Relaxed structures: CoSi

One point defect at a time was put into CoSi: Si-on-Co antisite; O interstitial. The perfect cell has 32 atoms. Its lattice was held, and the atoms relaxed.

A neutral Si-on-Co antisite in CoSi (P213), 32-atom cell, relaxed in PBEsol (Quantum ESPRESSO):
{"group": "R3", "cell": {"a": 12.403, "c": 7.595}, "sites": [["Co", "9b", 0.0498, 0.1944, 0.9562], ["Co", "9b", 0.0499, 0.6986, 0.9483], ["Co", "9b", 0.1354, 0.0154, 0.6169], ["Co", "9b", 0.1612, 0.4603, 0.9458], ["Co", "9b", 0.1637, 0.3346, 0.4802], ["Si", "3a", 0, 0, 0.1494], ["Si", "3a", 0, 0, 0.8311], ["Si", "9b", 0.0012, 0.5003, 0.8421], ["Si", "9b", 0.0177, 0.3827, 0.386], ["Si", "9b", 0.021, 0.8781, 0.3999], ["Si", "9b", 0.0301, 0.8126, 0.7203], ["Si", "9b", 0.1803, 0.7224, 0.7108]]}

A neutral O interstitial in CoSi (P213), 32-atom cell, relaxed in PBEsol (Quantum ESPRESSO):
{"group": "R3", "cell": {"a": 12.403, "c": 7.595}, "sites": [["Co", "3a", 0, 0, 0.1397], ["Co", "9b", 0.0047, 0.5025, 0.1479], ["Co", "9b", 0.0483, 0.7019, 0.9481], ["Co", "9b", 0.0498, 0.2018, 0.9545], ["Co", "9b", 0.1459, 0.0169, 0.6329], ["Co", "9b", 0.1531, 0.4509, 0.9521], ["O", "3a", 0, 0, 0.4895], ["Si", "3a", 0, 0, 0.8466], ["Si", "9b", 0.0173, 0.381, 0.3921], ["Si", "9b", 0.024, 0.8813, 0.3702], ["Si", "9b", 0.0298, 0.8118, 0.7186], ["Si", "9b", 0.1656, 0.8306, 0.1759], ["Si", "9b", 0.188, 0.7208, 0.7159]]}
